Computed properties of Zr3Al3Si2C4 (P-3m1)

Zr3Al3Si2C4 was modelled from Ti3Al3Si2C4 (P-3m1; itself made from Ti3C2Si by substitution) by replacing Ti by Zr.

How was it computed?
r2SCAN: meta-GGA DFT (our DFT code), gave the structure
HSE06: hybrid DFT (our DFT code), relaxed for itself
PBEsol: plane-wave DFT (our DFT code), relaxed for itself

Computing times, on virtual CPUs of a shared AMD EPYC server
Method | k-points | One run
r2SCAN (our DFT code) | 12×12×2 | 48 s on 1 CPU
r2SCAN (VASP) | 12×12×2 | not given
PBEsol (our DFT code) | 12×12×2 | 22 s on 1 CPU
mBEEF (VASP) | 12×12×2 | not given
r2SCAN+SOC (our DFT code) | 12×12×2 | 1.7 min on 1 CPU
HSE06 (our DFT code) | 11×11×2 | 1.9 min on 4 CPUs
One run is the wall time to compute the 12-atom cell from scratch, at fixed geometry with those k-points, plus any analysis of its bands, orbitals and charges, which differs between methods.

A machine-learned potential finds that this structure, once disturbed, distorts and gains at least 7 meV per atom. The formation energy's elemental references include diamond-cubic C. HSE06 tends to make a metal's bands too wide and its moments too large, so a GGA is often nearer to measurement. The density of states is a broadened average over interpolated bands, and can be 20% or more from the value at the Fermi level itself.

Where are the atoms?
{"space_group": "P-3m1 (No. 164)", "abc_angstrom": [3.233, 3.233, 18.129], "angles": [90, 90, 120], "sites": [["C", "2d", 0.3333, 0.6667, 0.4224], ["C", "2d", 0.3333, 0.6667, 0.0679], ["Al", "2d", 0.6667, 0.3333, 0.3693], ["Al", "1a", 0, 0, 0], ["Si", "2c", 0, 0, 0.2553], ["Zr", "2d", 0.6667, 0.3333, 0.1336], ["Zr", "1b", 0, 0, 0.5]]}

What does the calculation predict?
Property | r2SCAN | HSE06 | PBEsol
Formation energy (eV/atom) | −0.323 | −0.299 | −0.280
Volume per atom (Å³) | 13.67 | 13.56 | 13.44
Bulk modulus (GPa) | n/a | n/a | 152
Density of states within 0.4 eV of E_F (states/eV per atom) | 0.23 | 0.18 | 0.29
Highest phonon at Γ (cm⁻¹) | n/a | 687 | 656

It has no band gap in r2SCAN. It has none in HSE06 either.

What is known of its stability?
At 0 K, HSE06 finds almost no stiffness against one strain.